Relaxed structures: Pd2Si

A uniaxial stress strained Pd2Si along [11-20]. Positive strain is tensile. The atoms and the rest of the lattice relaxed, so that the only stress is the imposed one.

Pd2Si (P-62m), relaxed in HSE06 (our DFT code):
{"group": "P-62m", "cell": {"a": 6.482, "c": 3.458}, "sites": [["Pd", "3f", 0, 0.6057, 0], ["Pd", "3g", 0, 0.2646, 0.5], ["Si", "1a", 0, 0, 0], ["Si", "2d", "1/3", "2/3", 0.5]]}

Pd2Si (P-62m), -1.5% uniaxial strain along [11-20], relaxed in r2SCAN (our DFT code):
{"group": "Amm2", "cell": {"a": 3.53, "b": 11.268, "c": 6.374}, "sites": [["Pd", "2a", 0, 0, 0.6058], ["Pd", "2b", 0.5, 0, 0.2632], ["Pd", "4d", 0, 0.196, 0.2004], ["Pd", "4e", 0.5, 0.132, 0.8675], ["Si", "2a", 0, 0, 0.9992], ["Si", "4e", 0.5, 0.1673, 0.4979]]}

Pd2Si (P-62m), -1.5% uniaxial strain along [11-20], relaxed in PBEsol (VASP):
{"group": "Amm2", "cell": {"a": 3.486, "b": 11.229, "c": 6.374}, "sites": [["Pd", "2a", 0, 0, 0.6058], ["Pd", "2b", 0.5, 0, 0.2637], ["Pd", "4d", 0, 0.1965, 0.1994], ["Pd", "4e", 0.5, 0.1321, 0.8677], ["Si", "2a", 0, 0, 0.9993], ["Si", "4e", 0.5, 0.1671, 0.4986]]}

Pd2Si (P-62m), -1.5% uniaxial strain along [11-20], relaxed in LDA (our DFT code):
{"group": "Amm2", "cell": {"a": 3.462, "b": 11.14, "c": 6.318}, "sites": [["Pd", "2a", 0, 0, 0.6062], ["Pd", "2b", 0.5, 0, 0.2641], ["Pd", "4d", 0, 0.1963, 0.1993], ["Pd", "4e", 0.5, 0.1323, 0.8675], ["Si", "2a", 0, 0, 0.9993], ["Si", "4e", 0.5, 0.1671, 0.4984]]}

Pd2Si (P-62m), -1.5% uniaxial strain along [11-20], relaxed in HSE06 (our DFT code):
{"group": "Amm2", "cell": {"a": 3.491, "b": 11.27, "c": 6.384}, "sites": [["Pd", "2a", 0, 0, 0.6054], ["Pd", "2b", 0.5, 0, 0.2631], ["Pd", "4d", 0, 0.1965, 0.2004], ["Pd", "4e", 0.5, 0.1321, 0.8676], ["Si", "2a", 0, 0, 0.999], ["Si", "4e", 0.5, 0.1671, 0.4983]]}

Pd2Si (P-62m), -0.75% uniaxial strain along [11-20], relaxed in r2SCAN (our DFT code):
{"group": "Amm2", "cell": {"a": 3.516, "b": 11.235, "c": 6.422}, "sites": [["Pd", "2a", 0, 0, 0.606], ["Pd", "2b", 0.5, 0, 0.2636], ["Pd", "4d", 0, 0.1964, 0.1988], ["Pd", "4e", 0.5, 0.132, 0.8677], ["Si", "2a", 0, 0, 0.9995], ["Si", "4e", 0.5, 0.1669, 0.499]]}

Pd2Si (P-62m), -0.75% uniaxial strain along [11-20], relaxed in PBEsol (VASP):
{"group": "Amm2", "cell": {"a": 3.466, "b": 11.216, "c": 6.423}, "sites": [["Pd", "2a", 0, 0, 0.6061], ["Pd", "2b", 0.5, 0, 0.2643], ["Pd", "4d", 0, 0.1966, 0.1981], ["Pd", "4e", 0.5, 0.1323, 0.8676], ["Si", "2a", 0, 0, 0.9996], ["Si", "4e", 0.5, 0.1669, 0.4993]]}

Pd2Si (P-62m), -0.75% uniaxial strain along [11-20], relaxed in LDA (our DFT code):
{"group": "Amm2", "cell": {"a": 3.445, "b": 11.121, "c": 6.366}, "sites": [["Pd", "2a", 0, 0, 0.6065], ["Pd", "2b", 0.5, 0, 0.2646], ["Pd", "4d", 0, 0.1964, 0.198], ["Pd", "4e", 0.5, 0.1325, 0.8674], ["Si", "2a", 0, 0, 0.9996], ["Si", "4e", 0.5, 0.1669, 0.4993]]}

Pd2Si (P-62m), -0.75% uniaxial strain along [11-20], relaxed in HSE06 (our DFT code):
{"group": "Amm2", "cell": {"a": 3.474, "b": 11.248, "c": 6.433}, "sites": [["Pd", "2a", 0, 0, 0.6056], ["Pd", "2b", 0.5, 0, 0.2637], ["Pd", "4d", 0, 0.1968, 0.1989], ["Pd", "4e", 0.5, 0.1322, 0.8676], ["Si", "2a", 0, 0, 0.9994], ["Si", "4e", 0.5, 0.1669, 0.4992]]}

Pd2Si (P-62m), +0.75% uniaxial strain along [11-20], relaxed in r2SCAN (our DFT code):
{"group": "Amm2", "cell": {"a": 3.483, "b": 11.189, "c": 6.52}, "sites": [["Pd", "2a", 0, 0, 0.3935], ["Pd", "2b", 0.5, 0, 0.7348], ["Pd", "4d", 0, 0.1974, 0.8051], ["Pd", "4e", 0.5, 0.1323, 0.132], ["Si", "2a", 0, 0, 0.9994], ["Si", "4e", 0.5, 0.1664, 0.4991]]}

Pd2Si (P-62m), +0.75% uniaxial strain along [11-20], relaxed in PBEsol (VASP):
{"group": "Amm2", "cell": {"a": 3.427, "b": 11.194, "c": 6.52}, "sites": [["Pd", "2a", 0, 0, 0.3931], ["Pd", "2b", 0.5, 0, 0.7339], ["Pd", "4d", 0, 0.1969, 0.8048], ["Pd", "4e", 0.5, 0.1327, 0.1327], ["Si", "2a", 0, 0, 0.9994], ["Si", "4e", 0.5, 0.1665, 0.4993]]}

Pd2Si (P-62m), +0.75% uniaxial strain along [11-20], relaxed in LDA (our DFT code):
{"group": "Amm2", "cell": {"a": 3.406, "b": 11.097, "c": 6.462}, "sites": [["Pd", "2a", 0, 0, 0.3928], ["Pd", "2b", 0.5, 0, 0.7336], ["Pd", "4d", 0, 0.1968, 0.805], ["Pd", "4e", 0.5, 0.1329, 0.1328], ["Si", "2a", 0, 0, 0.9994], ["Si", "4e", 0.5, 0.1665, 0.4993]]}

Pd2Si (P-62m), +0.75% uniaxial strain along [11-20], relaxed in HSE06 (our DFT code):
{"group": "Amm2", "cell": {"a": 3.442, "b": 11.206, "c": 6.53}, "sites": [["Pd", "2a", 0, 0, 0.3941], ["Pd", "2b", 0.5, 0, 0.7345], ["Pd", "4d", 0, 0.1975, 0.8047], ["Pd", "4e", 0.5, 0.1324, 0.1322], ["Si", "2a", 0, 0, 0.9993], ["Si", "4e", 0.5, 0.1665, 0.4992]]}

Pd2Si (P-62m), +1.5% uniaxial strain along [11-20], relaxed in r2SCAN (our DFT code):
{"group": "Amm2", "cell": {"a": 3.468, "b": 11.165, "c": 6.568}, "sites": [["Pd", "2a", 0, 0, 0.3932], ["Pd", "2b", 0.5, 0, 0.7338], ["Pd", "4d", 0, 0.1979, 0.8072], ["Pd", "4e", 0.5, 0.1324, 0.1319], ["Si", "2a", 0, 0, 0.9986], ["Si", "4e", 0.5, 0.1662, 0.4982]]}

Pd2Si (P-62m), +1.5% uniaxial strain along [11-20], relaxed in PBEsol (VASP):
{"group": "Amm2", "cell": {"a": 3.407, "b": 11.184, "c": 6.568}, "sites": [["Pd", "2a", 0, 0, 0.3928], ["Pd", "2b", 0.5, 0, 0.7328], ["Pd", "4d", 0, 0.1971, 0.8063], ["Pd", "4e", 0.5, 0.133, 0.1328], ["Si", "2a", 0, 0, 0.9987], ["Si", "4e", 0.5, 0.1664, 0.4987]]}

Pd2Si (P-62m), +1.5% uniaxial strain along [11-20], relaxed in LDA (our DFT code):
{"group": "Amm2", "cell": {"a": 3.388, "b": 11.083, "c": 6.51}, "sites": [["Pd", "2a", 0, 0, 0.3924], ["Pd", "2b", 0.5, 0, 0.7325], ["Pd", "4d", 0, 0.197, 0.8066], ["Pd", "4e", 0.5, 0.1331, 0.1329], ["Si", "2a", 0, 0, 0.9987], ["Si", "4e", 0.5, 0.1663, 0.4986]]}

Pd2Si (P-62m), +1.5% uniaxial strain along [11-20], relaxed in HSE06 (our DFT code):
{"group": "Amm2", "cell": {"a": 3.426, "b": 11.184, "c": 6.579}, "sites": [["Pd", "2a", 0, 0, 0.3941], ["Pd", "2b", 0.5, 0, 0.7335], ["Pd", "4d", 0, 0.198, 0.8065], ["Pd", "4e", 0.5, 0.1324, 0.1321], ["Si", "2a", 0, 0, 0.9985], ["Si", "4e", 0.5, 0.1664, 0.4984]]}

Pd2Si (P-62m), +1.5% uniaxial strain along [11-20], other dimensions held, relaxed in r2SCAN (our DFT code):
{"group": "Amm2", "cell": {"a": 3.501, "b": 11.208, "c": 6.568}, "sites": [["Pd", "2a", 0, 0, 0.3929], ["Pd", "2b", 0.5, 0, 0.734], ["Pd", "4d", 0, 0.1977, 0.8069], ["Pd", "4e", 0.5, 0.1324, 0.1319], ["Si", "2a", 0, 0, 0.9989], ["Si", "4e", 0.5, 0.1663, 0.4984]]}

Pd2Si (P-62m), +1.5% uniaxial strain along [11-20], other dimensions held, relaxed in PBEsol (VASP):
{"group": "Amm2", "cell": {"a": 3.445, "b": 11.208, "c": 6.568}, "sites": [["Pd", "2a", 0, 0, 0.3928], ["Pd", "2b", 0.5, 0, 0.7334], ["Pd", "4d", 0, 0.1972, 0.8061], ["Pd", "4e", 0.5, 0.1328, 0.1326], ["Si", "2a", 0, 0, 0.9989], ["Si", "4e", 0.5, 0.1664, 0.4988]]}

Pd2Si (P-62m), +1.5% uniaxial strain along [11-20], other dimensions held, relaxed in LDA (our DFT code):
{"group": "Amm2", "cell": {"a": 3.425, "b": 11.109, "c": 6.51}, "sites": [["Pd", "2a", 0, 0, 0.3924], ["Pd", "2b", 0.5, 0, 0.733], ["Pd", "4d", 0, 0.197, 0.8064], ["Pd", "4e", 0.5, 0.1329, 0.1327], ["Si", "2a", 0, 0, 0.999], ["Si", "4e", 0.5, 0.1664, 0.4987]]}

Pd2Si (P-62m), +1.5% uniaxial strain along [11-20], other dimensions held, relaxed in HSE06 (our DFT code):
{"group": "Amm2", "cell": {"a": 3.458, "b": 11.227, "c": 6.579}, "sites": [["Pd", "2a", 0, 0, 0.3939], ["Pd", "2b", 0.5, 0, 0.7339], ["Pd", "4d", 0, 0.1978, 0.8061], ["Pd", "4e", 0.5, 0.1324, 0.132], ["Si", "2a", 0, 0, 0.9988], ["Si", "4e", 0.5, 0.1664, 0.4986]]}
